Relaxed structures: FeAs2

Hydrostatic pressure was applied to FeAs2. The atoms and the lattice relaxed at each pressure.

FeAs2 (Pnnm), relaxed in LAK (VASP):
{"group": "Pnnm", "cell": {"a": 5.314, "b": 6.086, "c": 2.904}, "sites": [["As", "4g", 0.1773, 0.3649, 0], ["Fe", "2a", 0, 0, 0]]}

FeAs2 (Pnnm), relaxed in rev-vdW-DF2 (CP2K):
{"group": "Pnnm", "cell": {"a": 5.319, "b": 6.013, "c": 2.901}, "sites": [["As", "4g", 0.1792, 0.3608, 0], ["Fe", "2a", 0, 0, 0]]}

FeAs2 (Pnnm), at 5 GPa, relaxed in PBEsol (VASP):
{"group": "Pnnm", "cell": {"a": 5.211, "b": 5.86, "c": 2.806}, "sites": [["As", "4g", 0.1787, 0.3599, 0], ["Fe", "2a", 0, 0, 0]]}

FeAs2 (Pnnm), at 5 GPa, relaxed in LAK (VASP):
{"group": "Pnnm", "cell": {"a": 5.271, "b": 6.009, "c": 2.857}, "sites": [["As", "4g", 0.1768, 0.3641, 0], ["Fe", "2a", 0, 0, 0]]}

FeAs2 (Pnnm), at 5 GPa, relaxed in rev-vdW-DF2 (CP2K):
{"group": "Pnnm", "cell": {"a": 5.273, "b": 5.95, "c": 2.858}, "sites": [["As", "4g", 0.1785, 0.3605, 0], ["Fe", "2a", 0, 0, 0]]}

FeAs2 (Pnnm), at 10 GPa, relaxed in PBEsol (VASP):
{"group": "Pnnm", "cell": {"a": 5.175, "b": 5.813, "c": 2.774}, "sites": [["As", "4g", 0.1781, 0.3597, 0], ["Fe", "2a", 0, 0, 0]]}

FeAs2 (Pnnm), at 10 GPa, relaxed in LAK (VASP):
{"group": "Pnnm", "cell": {"a": 5.231, "b": 5.949, "c": 2.819}, "sites": [["As", "4g", 0.1764, 0.3634, 0], ["Fe", "2a", 0, 0, 0]]}

FeAs2 (Pnnm), at 10 GPa, relaxed in rev-vdW-DF2 (CP2K):
{"group": "Pnnm", "cell": {"a": 5.233, "b": 5.896, "c": 2.822}, "sites": [["As", "4g", 0.1779, 0.3602, 0], ["Fe", "2a", 0, 0, 0]]}

FeAs2 (Pnnm), at 20 GPa, relaxed in PBEsol (VASP):
{"group": "Pnnm", "cell": {"a": 5.113, "b": 5.735, "c": 2.722}, "sites": [["As", "4g", 0.1773, 0.3594, 0], ["Fe", "2a", 0, 0, 0]]}

FeAs2 (Pnnm), at 20 GPa, relaxed in LAK (VASP):
{"group": "Pnnm", "cell": {"a": 5.162, "b": 5.85, "c": 2.759}, "sites": [["As", "4g", 0.1757, 0.3624, 0], ["Fe", "2a", 0, 0, 0]]}

FeAs2 (Pnnm), at 20 GPa, relaxed in rev-vdW-DF2 (CP2K):
{"group": "Pnnm", "cell": {"a": 5.164, "b": 5.807, "c": 2.762}, "sites": [["As", "4g", 0.1769, 0.3598, 0], ["Fe", "2a", 0, 0, 0]]}
